Tetragonal Pb4Ga from first principles

This crystal was modelled from Bi4Sb (I4/mmm; itself made from Bi by substitution) by replacing Sb by P, then replacing P by As, then replacing Bi by Pb, then replacing As by Ga.

The geometry is from PBE (Quantum ESPRESSO, 50 Ry cutoff) under symmetry constraints. Values from the machine-learned potential PET-MAD-S 1.6 and PBEsol (VASP) follow a separate relaxation.

Computing times, on virtual CPUs of a shared server
Method | k-points | One run
PBE (Quantum ESPRESSO) | 9×9×9 | 2.1 min on 8 CPUs
PBEsol (VASP) | 9×9×9 | not given
rSCAN (VASP) | 9×9×9 | not given
PET-MAD-S 1.6 | n/a | under 1 s on 1 CPU
One run is the wall time to compute the 5-atom cell from scratch, at fixed geometry with those k-points, plus any analysis of its bands, orbitals and charges, which differs between methods.

The density of states is a broadened average over interpolated bands, and can be 20% or more from the value at the Fermi level itself. A review of the runs doubts the density of states, as the k-mesh, or the interpolation on it, may be too coarse.

data_Pb4Ga
_symmetry_space_group_name_H-M 'I4/mmm'
_symmetry_Int_Tables_number 139
_cell_length_a 3.539
_cell_length_b 3.539
_cell_length_c 23.502
_cell_angle_alpha 90
_cell_angle_beta 90
_cell_angle_gamma 90
loop_
_atom_site_label
_atom_site_fract_x
_atom_site_fract_y
_atom_site_fract_z
Ga1 0 0 0
Pb1 0 0 0.1966
Pb2 0 0 0.4118

Property | PBE | PET-MAD-S 1.6 | PBEsol
Formation energy (eV/atom) | 0.020 | 0.065 | 0.020
Volume per atom (Å³) | 29.44 | 29.01 | 27.65
Bulk modulus (GPa) | n/a | 46 | n/a
Density of states at E_F (states/eV per atom) | 0.46 | n/a | 0.44
Shear modulus (GPa) | n/a | 6 | n/a
Highest phonon at Γ (cm⁻¹) | n/a | 108 | n/a

It has no band gap in PBE, and the states at the Fermi level are mainly Pb p. Local-orbital PBE in the program CP2K disagrees on the highest TO phonon at Γ, giving 63 cm⁻¹.

At 0 K, local-orbital PBE in the program CP2K finds it unstable, with imaginary vibration at the zone centre (down to 78i cm⁻¹).